Relaxed structures: VSb3Se8

In VSb3Se8, every Se atom was replaced by S or Te. Each began in the structure of VSb3Se8, and the atoms and the lattice relaxed within its symmetry.

VSb3Se8 (R-3m), spin-polarized, relaxed in rev-vdW-DF2 (VASP):
{"group": "R-3m", "cell": {"a": 7.654, "c": 18.288}, "sites": [["Sb", "9e", 0, 0.5, 0], ["Se", "6c", 0, 0, 0.2398], ["Se", "18h", 0.029, 0.5145, 0.7498], ["V", "3a", 0, 0, 0]]}

VSb3Se8 (R-3m), spin-polarized, relaxed in vdW-DF2 (VASP):
{"group": "R-3m", "cell": {"a": 7.989, "c": 19.161}, "sites": [["Sb", "9e", 0, 0.5, 0], ["Se", "6c", 0, 0, 0.2426], ["Se", "18h", 0.0307, 0.5153, 0.7477], ["V", "3a", 0, 0, 0]]}

VSb3S8 (R-3m), spin-polarized, relaxed in rev-vdW-DF2 (VASP):
{"group": "R-3m", "cell": {"a": 7.32, "c": 17.526}, "sites": [["S", "6c", 0, 0, 0.2431], ["S", "18h", 0.0286, 0.5143, 0.7467], ["Sb", "9e", 0, 0.5, 0], ["V", "3a", 0, 0, 0]]}

VSb3S8 (R-3m), spin-polarized, relaxed in vdW-DF2 (VASP):
{"group": "R-3m", "cell": {"a": 7.603, "c": 18.239}, "sites": [["S", "6c", 0, 0, 0.2458], ["S", "18h", 0.0307, 0.5154, 0.745], ["Sb", "9e", 0, 0.5, 0], ["V", "3a", 0, 0, 0]]}

VSb3Te8 (R-3m), spin-polarized, relaxed in rev-vdW-DF2 (VASP):
{"group": "R-3m", "cell": {"a": 8.279, "c": 19.034}, "sites": [["Sb", "9e", 0, 0.5, 0], ["Te", "6c", 0, 0, 0.234], ["Te", "18h", 0.0313, 0.5156, 0.7536], ["V", "3a", 0, 0, 0]]}

VSb3Te8 (R-3m), spin-polarized, relaxed in vdW-DF2 (VASP):
{"group": "R-3m", "cell": {"a": 8.675, "c": 20.148}, "sites": [["Sb", "9e", 0, 0.5, 0], ["Te", "6c", 0, 0, 0.2378], ["Te", "18h", 0.0321, 0.516, 0.7505], ["V", "3a", 0, 0, 0]]}

VSb3S8 (R-3m), held on the lattice of VSb3Se8, spin-polarized, relaxed in r2SCAN+D3(BJ) (VASP):
{"group": "R-3m", "cell": {"a": 7.585, "c": 18.473}, "sites": [["S", "6c", 0, 0, 0.2521], ["S", "18h", 0.0185, 0.5093, 0.7396], ["Sb", "9e", 0, 0.5, 0], ["V", "3a", 0, 0, 0]]}

VSb3S8 (R-3m), held on the lattice of VSb3Se8, spin-polarized, relaxed in rev-vdW-DF2 (VASP):
{"group": "R-3m", "cell": {"a": 7.654, "c": 18.288}, "sites": [["S", "6c", 0, 0, 0.2506], ["S", "18h", 0.0316, 0.5158, 0.7407], ["Sb", "9e", 0, 0.5, 0], ["V", "3a", 0, 0, 0]]}

VSb3S8 (R-3m), held on the lattice of VSb3Se8, spin-polarized, relaxed in vdW-DF2 (VASP):
{"group": "R-3m", "cell": {"a": 7.989, "c": 19.161}, "sites": [["S", "6c", 0, 0, 0.2538], ["S", "18h", 0.0356, 0.5178, 0.7389], ["Sb", "9e", 0, 0.5, 0], ["V", "3a", 0, 0, 0]]}
